Relaxed structures: Ta3Pt4

In Ta3Pt4, every Ta atom was replaced by Ti or Nb. Each began in the structure of Ta3Pt4, and the atoms and the lattice relaxed within its symmetry.

Ta3Pt4 (I4/mmm), relaxed in r2SCAN-L (VASP):
{"group": "I4/mmm", "cell": {"a": 3.38, "c": 20.497}, "sites": [["Pt", "4e", 0, 0, 0.1442], ["Pt", "4e", 0, 0, 0.4327], ["Ta", "2a", 0, 0, 0], ["Ta", "4e", 0, 0, 0.2931]]}

Ta3Pt4 (I4/mmm), relaxed in HSE06 (our DFT code):
{"group": "I4/mmm", "cell": {"a": 3.352, "c": 20.41}, "sites": [["Pt", "4e", 0, 0, 0.1433], ["Pt", "4e", 0, 0, 0.4329], ["Ta", "2a", 0, 0, 0], ["Ta", "4e", 0, 0, 0.2937]]}

Ta3Pt4 (I4/mmm), relaxed in HISS (our DFT code):
{"group": "I4/mmm", "cell": {"a": 3.339, "c": 20.4}, "sites": [["Pt", "4e", 0, 0, 0.1431], ["Pt", "4e", 0, 0, 0.433], ["Ta", "2a", 0, 0, 0], ["Ta", "4e", 0, 0, 0.2938]]}

Ti3Pt4 (I4/mmm), relaxed in r2SCAN-L (VASP):
{"group": "I4/mmm", "cell": {"a": 3.357, "c": 20.049}, "sites": [["Pt", "4e", 0, 0, 0.1522], ["Pt", "4e", 0, 0, 0.4321], ["Ti", "2a", 0, 0, 0], ["Ti", "4e", 0, 0, 0.2959]]}

Nb3Pt4 (I4/mmm), relaxed in r2SCAN-L (VASP):
{"group": "I4/mmm", "cell": {"a": 3.395, "c": 20.428}, "sites": [["Nb", "2a", 0, 0, 0], ["Nb", "4e", 0, 0, 0.2934], ["Pt", "4e", 0, 0, 0.1442], ["Pt", "4e", 0, 0, 0.4323]]}

Nb3Pt4 (I4/mmm), relaxed in HSE06 (our DFT code):
{"group": "I4/mmm", "cell": {"a": 3.358, "c": 20.349}, "sites": [["Nb", "2a", 0, 0, 0], ["Nb", "4e", 0, 0, 0.2938], ["Pt", "4e", 0, 0, 0.1434], ["Pt", "4e", 0, 0, 0.4325]]}

Nb3Pt4 (I4/mmm), relaxed in HISS (our DFT code):
{"group": "I4/mmm", "cell": {"a": 3.345, "c": 20.36}, "sites": [["Nb", "2a", 0, 0, 0], ["Nb", "4e", 0, 0, 0.2939], ["Pt", "4e", 0, 0, 0.1432], ["Pt", "4e", 0, 0, 0.4327]]}
